Crystal record: W4Cr5 (I4/mmm)

The starting structure is a calculated one from the Alexandria database (agm003266991).

The geometry is from r2SCAN (our DFT code, 500 eV cutoff) under symmetry constraints. Single-point runs followed with the hybrid HSE06 (our DFT code). Values from PBEsol (our DFT code) follow a separate relaxation.

Computing times, on virtual CPUs of a shared AMD EPYC server
Method | k-points | One run
r2SCAN (our DFT code) | 11×11×11 | 1.9 min on 1 CPU
r2SCAN (VASP) | 11×11×11 | not given
PBEsol (our DFT code) | 11×11×11 | 66 s on 1 CPU
r2SCAN+rVV10 (our DFT code) | 11×11×11 | 72 s on 1 CPU
HSE06 (our DFT code) | 10×10×10 | 50 s on 16 CPUs
HISS (our DFT code) | 10×10×10 | 62 s on 16 CPUs
One run is the wall time to compute the 9-atom cell from scratch, at fixed geometry with those k-points, plus any analysis of its bands, orbitals and charges, which differs between methods.

The properties listed below are for a state with no moment on Cr. HSE06 tends to make a metal's bands too wide and its moments too large, so a GGA is often nearer to measurement. The density of states is a broadened average over interpolated bands, and can be 20% or more from the value at the Fermi level itself.

The crystal is tetragonal (I4/mmm). Its primitive cell in POSCAR format:
W4Cr5
1.0
0 0 3.0155
4.4948 4.4948 -1.5077
-4.4948 4.4948 1.5077
Cr W
5 4
Direct
0 0 0
0.3364 0.6728 0
0.6636 0.3272 0
0.6636 0 0.6728
0.3364 0 0.3272
0.3232 0.3232 0.6768
0.6768 0.6768 0.3232
0 0.3232 0.3232
0 0.6768 0.6768

Formation energy (eV/atom): r2SCAN gives 0.243, PBEsol gives 0.101
Volume per atom (Å³): r2SCAN gives 13.54, PBEsol gives 13.34
Bulk modulus (GPa): PBEsol gives 292
Density of states at E_F (states/eV per atom): r2SCAN gives 0.52, HSE06 gives 0.37, PBEsol gives 0.62
Shear modulus (GPa): PBEsol gives 139
Debye temperature from elasticity (K): PBEsol gives 445

It has no band gap in r2SCAN, and the states at the Fermi level are mainly Cr d and W d. It has none in HSE06 or HISS either.

At 0 K, PBEsol finds no imaginary vibration at the zone centre. In r2SCAN it is unstable against its elements.